Trigonal Nb3VS6Se2 from first principles

Nb3VS6Se2 was modelled from W3MoS6Se2 (P3m1; itself made from WS2 by substitution) by replacing Mo by V, then replacing W by Nb. Under rVV10, the cell relaxed in another spin state than its last run found. The relaxed state has a net moment of 0.9 μB per cell, against 1.7, and lies 0.010 eV per cell higher.

How was it computed?
The geometry is from rVV10 (VASP, 500 eV cutoff) under symmetry constraints. Single-point runs followed with LDA (our DFT code).

Computing times, on virtual CPUs of a shared Intel Xeon (Granite Rapids) server
Method | k-points | One run
rVV10 (VASP) | 10×10×1 | not given
LDA (our DFT code) | 10×10×1 | 2.8 min on 2 CPUs
One run is the wall time to compute the 12-atom cell from scratch, at fixed geometry with those k-points, plus any analysis of its bands, orbitals and charges, which differs between methods.

The formation energy's elemental references include the S8 molecule. The density of states is a broadened average over interpolated bands, and can be 20% or more from the value at the Fermi level itself. The spins were started parallel, and another order may lie lower. The geometry comes from the rVV10 functional, which tends to make lattice constants too large, by up to about 3%. A review of the runs doubts the spin moment per atom from r2SCAN (our DFT code) and rVV10 (VASP), as a missing or small moment may come from starting with too little spin, or none.

Where are the atoms?
data_Nb3VS6Se2
_symmetry_space_group_name_H-M 'P3m1'
_symmetry_Int_Tables_number 156
_cell_length_a 3.374
_cell_length_b 3.374
_cell_length_c 24.764
_cell_angle_alpha 90
_cell_angle_beta 90
_cell_angle_gamma 120
loop_
_atom_site_label
_atom_site_fract_x
_atom_site_fract_y
_atom_site_fract_z
S1 0.3333 0.6667 0.0637
S2 0 0 0.4392
S3 0.3333 0.6667 0.191
S4 0 0 0.8053
S5 0.3333 0.6667 0.5592
S6 0.3333 0.6667 0.6862
Se1 0 0 0.3158
Se2 0 0 0.9391
V1 0.3333 0.6667 0.3831
Nb1 0 0 0.1274
Nb2 0 0 0.6227
Nb3 0.3333 0.6667 0.8674

What does the calculation predict?
Method | Formation energy (eV/atom) | Spin moment per atom (μB) | Volume per atom (Å³) | Density of states within 0.4 eV of E_F (states/eV per atom)
rVV10 | −1.021 | 0.14 | 20.35 | 0.63
LDA | n/a | 0.07 | n/a | 0.69

It has no band gap in rVV10, and the states at the Fermi level are mainly Nb d. rVV10 in our DFT code has no result, as its electronic state failed the program's own checks. r2SCAN in our DFT code has no result, as its electronic state failed the program's own checks.